Relaxed structures: YScCu2O4

In YScCu2O4, a fraction x of the Y atoms was replaced by La. Every composition used one cell of 16 atoms with 2 of these sites, and the atoms and the lattice relaxed.

YScCu2O4 (C2/m), relaxed in r2SCAN (VASP):
{"group": "C2/m", "cell": {"a": 5.86, "b": 3.383, "c": 11.39, "beta": 90.07}, "sites": [["Cu", "4i", 0.1663, 0.5, 0.7432], ["O", "4i", 0.1664, 0.5, 0.9034], ["O", "4i", 0.1669, 0.5, 0.5836], ["Sc", "2c", 0, 0, 0.5], ["Y", "2a", 0, 0, 0]]}

YScCu2O4 (started in C2/m), relaxed in PBEsol (Quantum ESPRESSO) (doubtful: it relaxed to a cell whose proportions differ from the given one's by over 8%):
{"group": "P-3m1", "cell": {"a": 3.363, "c": 11.289}, "sites": [["Cu", "2d", "1/3", "2/3", 0.743], ["O", "2d", "1/3", "2/3", 0.5831], ["O", "2d", "1/3", "2/3", 0.9034], ["Sc", "1b", 0, 0, 0.5], ["Y", "1a", 0, 0, 0]]}

LaYSc2Cu4O8 (C2/m), relaxed in PBEsol (Quantum ESPRESSO) (doubtful: it relaxed to a cell whose proportions differ from the given one's by over 8%):
{"group": "C2/m", "cell": {"a": 23.329, "b": 3.435, "c": 5.989, "beta": 104.7}, "sites": [["Cu", "4i", 0.1299, 0, 0.7778], ["Cu", "4i", 0.1308, 0.5, 0.3186], ["La", "2a", 0, 0, 0], ["O", "4i", 0.0496, 0, 0.7004], ["O", "4i", 0.051, 0.5, 0.2362], ["O", "4i", 0.2097, 0, 0.8758], ["O", "4i", 0.2103, 0.5, 0.3782], ["Sc", "4i", 0.25, 0.5, 0.7501], ["Y", "2d", 0, 0.5, 0.5]]}

LaScCu2O4 (C2/m), relaxed in r2SCAN (VASP):
{"group": "C2/m", "cell": {"a": 6.146, "b": 3.549, "c": 11.405, "beta": 90.02}, "sites": [["Cu", "4i", 0.1669, 0.5, 0.2636], ["La", "2a", 0, 0, 0], ["O", "4i", 0.1667, 0.5, 0.4223], ["O", "4i", 0.1668, 0.5, 0.1046], ["Sc", "2c", 0, 0, 0.5]]}

LaScCu2O4 (C2/m), relaxed in PBEsol (Quantum ESPRESSO) (doubtful: it relaxed to a cell whose proportions differ from the given one's by over 8%):
{"group": "C2/m", "cell": {"a": 6.119, "b": 3.533, "c": 11.286, "beta": 90.01}, "sites": [["Cu", "4i", 0.1667, 0.5, 0.2643], ["La", "2a", 0, 0, 0], ["O", "4i", 0.1667, 0.5, 0.4234], ["O", "4i", 0.1667, 0.5, 0.1047], ["Sc", "2c", 0, 0, 0.5]]}
